Relaxed structures: CaMgYZn

The outermost plane of Ca on both faces of a (110) film of CaMgYZn was replaced by Li, Sc or Ba. The film has 16 atoms in its cell. They relaxed, at the in-plane lattice that an earlier step gave it.

A (110) film of CaMgYZn, about 10 Å thick, relaxed in PBEsol:
16
Lattice="7.9358 0 0 0 5.0685 0 0 0 20.5564" pbc="T T F"
Ca 7.908 2.534 6.277
Zn 5.953 0 6.62
Y 4.383 2.534 6.619
Mg 2.315 0 6.69
Zn 6.14 2.534 8.901
Ca 7.886 0 8.987
Mg 2.181 2.534 8.962
Y 4.427 0 9.085
Y 4.427 2.534 11.471
Mg 2.181 0 11.595
Ca 7.886 2.534 11.569
Zn 6.14 0 11.655
Y 4.383 0 13.938
Mg 2.315 2.534 13.866
Zn 5.953 2.534 13.937
Ca 7.908 0 14.279

A (110) film of CaMgYZn, about 10 Å thick, relaxed in r2SCAN:
16
Lattice="7.9358 0 0 0 5.0685 0 0 0 20.5564" pbc="T T F"
Ca 7.926 2.534 6.18
Y 4.374 2.534 6.535
Zn 5.96 0 6.574
Mg 2.306 0 6.653
Zn 6.153 2.534 8.839
Mg 2.167 2.534 8.919
Ca 7.888 0 8.98
Y 4.42 0 9.077
Y 4.42 2.534 11.479
Mg 2.167 0 11.637
Ca 7.888 2.534 11.577
Zn 6.153 0 11.717
Mg 2.306 2.534 13.903
Y 4.374 0 14.022
Zn 5.96 2.534 13.982
Ca 7.926 0 14.376

A (110) film of CaMgYZn, about 10 Å thick, with Li for the outermost Ca, relaxed in PBEsol:
16
Lattice="7.9358 0 0 0 5.0685 0 0 0 20.9942" pbc="T T F"
Y 4.477 2.534 6.807
Mg 2.179 0 6.903
Zn 6.093 0 6.901
Li 7.873 2.534 6.929
Mg 2.205 2.534 9.135
Ca 7.876 0 9.248
Zn 6.088 2.534 9.168
Y 4.401 0 9.253
Y 4.401 2.534 11.741
Ca 7.876 2.534 11.747
Zn 6.088 0 11.826
Mg 2.205 0 11.859
Li 7.873 0 14.065
Mg 2.179 2.534 14.092
Zn 6.093 2.534 14.093
Y 4.477 0 14.187

A (110) film of CaMgYZn, about 10 Å thick, with Li for the outermost Ca, relaxed in r2SCAN:
16
Lattice="7.9358 0 0 0 5.0685 0 0 0 20.9942" pbc="T T F"
Y 4.488 2.534 6.726
Mg 2.127 0 6.85
Zn 6.146 0 6.852
Li 7.888 2.534 6.884
Mg 2.195 2.534 9.086
Zn 6.085 2.534 9.129
Y 4.387 0 9.226
Ca 7.875 0 9.244
Y 4.387 2.534 11.768
Ca 7.875 2.534 11.75
Mg 2.195 0 11.909
Zn 6.085 0 11.866
Li 7.888 0 14.11
Mg 2.127 2.534 14.144
Zn 6.146 2.534 14.142
Y 4.488 0 14.268

A (110) film of CaMgYZn, about 10 Å thick, with Sc for the outermost Ca, relaxed in PBEsol:
16
Lattice="7.9358 0 0 0 5.0685 0 0 0 20.9942" pbc="T T F"
Zn 6.272 0 6.831
Y 4.479 2.534 6.756
Mg 2.064 0 6.894
Sc 7.752 2.534 7.016
Mg 2.229 2.534 9.089
Y 4.416 0 9.202
Zn 6.052 2.534 9.217
Ca 7.929 0 9.325
Ca 7.929 2.534 11.669
Zn 6.052 0 11.777
Y 4.416 2.534 11.792
Mg 2.229 0 11.905
Sc 7.752 0 13.978
Mg 2.064 2.534 14.101
Y 4.479 0 14.238
Zn 6.272 2.534 14.163

A (110) film of CaMgYZn, about 10 Å thick, with Sc for the outermost Ca, relaxed in r2SCAN:
16
Lattice="7.9358 0 0 0 5.0685 0 0 0 20.9942" pbc="T T F"
Y 4.466 2.534 6.664
Zn 6.299 0 6.764
Mg 2.043 0 6.857
Sc 7.768 2.534 6.95
Mg 2.225 2.534 9.042
Y 4.409 0 9.183
Zn 6.052 2.534 9.171
Ca 7.931 0 9.321
Ca 7.931 2.534 11.673
Zn 6.052 0 11.823
Y 4.409 2.534 11.812
Mg 2.225 0 11.952
Sc 7.768 0 14.044
Mg 2.043 2.534 14.137
Zn 6.299 2.534 14.23
Y 4.466 0 14.33

A (110) film of CaMgYZn, about 10 Å thick, with Ba for the outermost Ca, relaxed in PBEsol:
16
Lattice="7.9358 0 0 0 5.0685 0 0 0 20.9942" pbc="T T F"
Ba 7.916 2.534 5.98
Zn 5.826 0 6.82
Y 4.372 2.534 6.826
Mg 2.418 0 6.903
Zn 6.156 2.534 9.095
Ca 7.896 0 9.163
Mg 2.174 2.534 9.175
Y 4.436 0 9.337
Y 4.436 2.534 11.657
Mg 2.174 0 11.819
Ca 7.896 2.534 11.831
Zn 6.156 0 11.9
Mg 2.418 2.534 14.091
Y 4.372 0 14.168
Zn 5.826 2.534 14.174
Ba 7.916 0 15.015

A (110) film of CaMgYZn, about 10 Å thick, with Ba for the outermost Ca, relaxed in r2SCAN:
16
Lattice="7.9358 0 0 0 5.0685 0 0 0 20.9942" pbc="T T F"
Ba 7.931 2.534 5.81
Y 4.368 2.534 6.746
Mg 2.427 0 6.848
Zn 5.812 0 6.778
Zn 6.162 2.534 9.046
Ca 7.903 0 9.137
Mg 2.161 2.534 9.131
Y 4.429 0 9.33
Y 4.429 2.534 11.664
Mg 2.161 0 11.863
Zn 6.162 0 11.949
Ca 7.903 2.534 11.857
Mg 2.427 2.534 14.146
Y 4.368 0 14.248
Zn 5.812 2.534 14.217
Ba 7.931 0 15.184
